Relaxed structures: Hf2Ag2ZnF14

Hydrostatic pressure was applied to Hf2Ag2ZnF14. The atoms and the lattice relaxed at each pressure.

Hf2Ag2ZnF14 (C2/m), relaxed in r2SCAN (VASP):
{"group": "C2/m", "cell": {"a": 8.956, "b": 6.63, "c": 9.056, "beta": 91.17}, "sites": [["Ag", "4i", 0.1912, 0, 0.3894], ["F", "2b", 0, 0.5, 0], ["F", "2c", 0, 0, 0.5], ["F", "4i", 0.0988, 0.5, 0.7145], ["F", "4i", 0.1927, 0, 0.8829], ["F", "8j", 0.0861, 0.2043, 0.1426], ["F", "8j", 0.1801, 0.3221, 0.3809], ["Hf", "4i", 0.1073, 0.5, 0.2056], ["Zn", "2a", 0, 0, 0]]}

Hf2Ag2ZnF14 (C2/m), relaxed in PBEsol (GPAW):
{"group": "C2/m", "cell": {"a": 9.027, "b": 6.614, "c": 9.119, "beta": 90.54}, "sites": [["Ag", "4i", 0.1899, 0, 0.3883], ["F", "2b", 0, 0.5, 0], ["F", "2c", 0, 0, 0.5], ["F", "4i", 0.1005, 0.5, 0.713], ["F", "4i", 0.1949, 0, 0.8863], ["F", "8j", 0.083, 0.2025, 0.1433], ["F", "8j", 0.1795, 0.3206, 0.3797], ["Hf", "4i", 0.1056, 0.5, 0.2051], ["Zn", "2a", 0, 0, 0]]}

Hf2Ag2ZnF14 (C2/m), at 2.5 GPa, relaxed in r2SCAN (VASP):
{"group": "C2/m", "cell": {"a": 8.607, "b": 6.575, "c": 9.004, "beta": 92.7}, "sites": [["Ag", "4i", 0.1919, 0, 0.3853], ["F", "2b", 0, 0.5, 0], ["F", "2c", 0, 0, 0.5], ["F", "4i", 0.0986, 0.5, 0.727], ["F", "4i", 0.1602, 0, 0.8462], ["F", "8j", 0.1182, 0.2065, 0.128], ["F", "8j", 0.1723, 0.3205, 0.3852], ["Hf", "4i", 0.1175, 0.5, 0.2037], ["Zn", "2a", 0, 0, 0]]}

Hf2Ag2ZnF14 (C2/m), at 2.5 GPa, relaxed in PBEsol (GPAW):
{"group": "C2/m", "cell": {"a": 8.771, "b": 6.571, "c": 9.048, "beta": 91.88}, "sites": [["Ag", "4i", 0.1901, 0, 0.3862], ["F", "2b", 0, 0.5, 0], ["F", "2c", 0, 0, 0.5], ["F", "4i", 0.102, 0.5, 0.7226], ["F", "4i", 0.1743, 0, 0.8616], ["F", "8j", 0.1048, 0.2032, 0.135], ["F", "8j", 0.1736, 0.3202, 0.3858], ["Hf", "4i", 0.1116, 0.5, 0.2054], ["Zn", "2a", 0, 0, 0]]}

Hf2Ag2ZnF14 (C2/m), at 5 GPa, relaxed in r2SCAN (VASP):
{"group": "C2/m", "cell": {"a": 8.324, "b": 6.522, "c": 8.949, "beta": 93.61}, "sites": [["Ag", "4i", 0.1934, 0, 0.3823], ["F", "2b", 0, 0.5, 0], ["F", "2c", 0, 0, 0.5], ["F", "4i", 0.0952, 0.5, 0.7327], ["F", "4i", 0.1363, 0, 0.8257], ["F", "8j", 0.1376, 0.2082, 0.1185], ["F", "8j", 0.1722, 0.3193, 0.3846], ["Hf", "4i", 0.1276, 0.5, 0.2009], ["Zn", "2a", 0, 0, 0]]}

Hf2Ag2ZnF14 (C2/m), at 5 GPa, relaxed in PBEsol (GPAW):
{"group": "C2/m", "cell": {"a": 8.401, "b": 6.505, "c": 8.977, "beta": 92.93}, "sites": [["Ag", "4i", 0.1927, 0, 0.3823], ["F", "2b", 0, 0.5, 0], ["F", "2c", 0, 0, 0.5], ["F", "4i", 0.0963, 0.5, 0.7308], ["F", "4i", 0.1383, 0, 0.8279], ["F", "8j", 0.1363, 0.2064, 0.1187], ["F", "8j", 0.1716, 0.3182, 0.3853], ["Hf", "4i", 0.1263, 0.5, 0.2006], ["Zn", "2a", 0, 0, 0]]}

Hf2Ag2ZnF14 (C2/m), at 7.5 GPa, relaxed in r2SCAN (VASP):
{"group": "C2/m", "cell": {"a": 8.131, "b": 6.484, "c": 8.921, "beta": 94.44}, "sites": [["Ag", "4i", 0.1939, 0, 0.3805], ["F", "2b", 0, 0.5, 0], ["F", "2c", 0, 0, 0.5], ["F", "4i", 0.0945, 0.5, 0.7364], ["F", "4i", 0.1236, 0, 0.8168], ["F", "8j", 0.1463, 0.2086, 0.1151], ["F", "8j", 0.1728, 0.319, 0.3846], ["Hf", "4i", 0.133, 0.5, 0.2001], ["Zn", "2a", 0, 0, 0]]}

Hf2Ag2ZnF14 (C2/m), at 7.5 GPa, relaxed in PBEsol (GPAW):
{"group": "C2/m", "cell": {"a": 8.203, "b": 6.463, "c": 8.931, "beta": 93.7}, "sites": [["Ag", "4i", 0.1935, 0, 0.3807], ["F", "2b", 0, 0.5, 0], ["F", "2c", 0, 0, 0.5], ["F", "4i", 0.0951, 0.5, 0.7343], ["F", "4i", 0.1247, 0, 0.8175], ["F", "8j", 0.1461, 0.2067, 0.1146], ["F", "8j", 0.1716, 0.318, 0.3857], ["Hf", "4i", 0.1323, 0.5, 0.1998], ["Zn", "2a", 0, 0, 0]]}
